Relaxed structures: Rb2AuBr

In Rb2AuBr, every Br atom was replaced by Cl or I. Each began in the structure of Rb2AuBr, and the atoms and the lattice relaxed within its symmetry.

Rb2AuBr (P4/mmm), relaxed in PBEsol (Quantum ESPRESSO):
{"group": "P4/mmm", "cell": {"a": 4.037, "c": 8.18}, "sites": [["Au", "1c", 0.5, 0.5, 0], ["Br", "1d", 0.5, 0.5, 0.5], ["Rb", "2g", 0, 0, 0.254]]}

Rb2AuBr (P4/mmm), relaxed in r2SCAN (VASP):
{"group": "P4/mmm", "cell": {"a": 4.105, "c": 8.305}, "sites": [["Au", "1c", 0.5, 0.5, 0], ["Br", "1d", 0.5, 0.5, 0.5], ["Rb", "2g", 0, 0, 0.2541]]}

Rb2AuBr (P4/mmm), relaxed in WC (GPAW):
{"group": "P4/mmm", "cell": {"a": 4.044, "c": 8.195}, "sites": [["Au", "1c", 0.5, 0.5, 0], ["Br", "1d", 0.5, 0.5, 0.5], ["Rb", "2g", 0, 0, 0.2541]]}

Rb2AuBr (P4/mmm), relaxed in BEEF-vdW (VASP):
{"group": "P4/mmm", "cell": {"a": 4.26, "c": 8.589}, "sites": [["Au", "1c", 0.5, 0.5, 0], ["Br", "1d", 0.5, 0.5, 0.5], ["Rb", "2g", 0, 0, 0.256]]}

Rb2AuCl (P4/mmm), relaxed in PBEsol (Quantum ESPRESSO):
{"group": "P4/mmm", "cell": {"a": 3.916, "c": 8.074}, "sites": [["Au", "1c", 0.5, 0.5, 0], ["Cl", "1d", 0.5, 0.5, 0.5], ["Rb", "2g", 0, 0, 0.264]]}

Rb2AuCl (P4/mmm), relaxed in r2SCAN (VASP):
{"group": "P4/mmm", "cell": {"a": 3.983, "c": 8.173}, "sites": [["Au", "1c", 0.5, 0.5, 0], ["Cl", "1d", 0.5, 0.5, 0.5], ["Rb", "2g", 0, 0, 0.264]]}

Rb2AuCl (P4/mmm), relaxed in WC (GPAW):
{"group": "P4/mmm", "cell": {"a": 3.921, "c": 8.086}, "sites": [["Au", "1c", 0.5, 0.5, 0], ["Cl", "1d", 0.5, 0.5, 0.5], ["Rb", "2g", 0, 0, 0.264]]}

Rb2AuCl (P4/mmm), relaxed in BEEF-vdW (VASP):
{"group": "P4/mmm", "cell": {"a": 4.145, "c": 8.454}, "sites": [["Au", "1c", 0.5, 0.5, 0], ["Cl", "1d", 0.5, 0.5, 0.5], ["Rb", "2g", 0, 0, 0.265]]}

Rb2AuI (P4/mmm), relaxed in PBEsol (Quantum ESPRESSO):
{"group": "P4/mmm", "cell": {"a": 4.214, "c": 8.371}, "sites": [["Au", "1c", 0.5, 0.5, 0], ["I", "1d", 0.5, 0.5, 0.5], ["Rb", "2g", 0, 0, 0.2401]]}

Rb2AuI (P4/mmm), relaxed in r2SCAN (VASP):
{"group": "P4/mmm", "cell": {"a": 4.291, "c": 8.536}, "sites": [["Au", "1c", 0.5, 0.5, 0], ["I", "1d", 0.5, 0.5, 0.5], ["Rb", "2g", 0, 0, 0.2399]]}

Rb2AuI (P4/mmm), relaxed in WC (GPAW):
{"group": "P4/mmm", "cell": {"a": 4.221, "c": 8.387}, "sites": [["Au", "1c", 0.5, 0.5, 0], ["I", "1d", 0.5, 0.5, 0.5], ["Rb", "2g", 0, 0, 0.2403]]}

Rb2AuI (P4/mmm), relaxed in BEEF-vdW (VASP):
{"group": "P4/mmm", "cell": {"a": 4.425, "c": 8.824}, "sites": [["Au", "1c", 0.5, 0.5, 0], ["I", "1d", 0.5, 0.5, 0.5], ["Rb", "2g", 0, 0, 0.2433]]}

Rb2AuI (P4/mmm), held on the lattice of Rb2AuBr, relaxed in HSE06 (VASP):
{"group": "P4/mmm", "cell": {"a": 4.173, "c": 8.443}, "sites": [["Au", "1c", 0.5, 0.5, 0], ["I", "1d", 0.5, 0.5, 0.5], ["Rb", "2g", 0, 0, 0.2418]]}

Rb2AuI (P4/mmm), held on the lattice of Rb2AuBr, relaxed in PBEsol (Quantum ESPRESSO):
{"group": "P4/mmm", "cell": {"a": 4.037, "c": 8.18}, "sites": [["Au", "1c", 0.5, 0.5, 0], ["I", "1d", 0.5, 0.5, 0.5], ["Rb", "2g", 0, 0, 0.2382]]}

Rb2AuI (P4/mmm), held on the lattice of Rb2AuBr, relaxed in r2SCAN (VASP):
{"group": "P4/mmm", "cell": {"a": 4.105, "c": 8.305}, "sites": [["Au", "1c", 0.5, 0.5, 0], ["I", "1d", 0.5, 0.5, 0.5], ["Rb", "2g", 0, 0, 0.2379]]}

Rb2AuI (P4/mmm), held on the lattice of Rb2AuBr, relaxed in WC (GPAW):
{"group": "P4/mmm", "cell": {"a": 4.043, "c": 8.195}, "sites": [["Au", "1c", 0.5, 0.5, 0], ["I", "1d", 0.5, 0.5, 0.5], ["Rb", "2g", 0, 0, 0.2385]]}

Rb2AuI (P4/mmm), held on the lattice of Rb2AuBr, relaxed in BEEF-vdW (VASP):
{"group": "P4/mmm", "cell": {"a": 4.26, "c": 8.591}, "sites": [["Au", "1c", 0.5, 0.5, 0], ["I", "1d", 0.5, 0.5, 0.5], ["Rb", "2g", 0, 0, 0.2418]]}
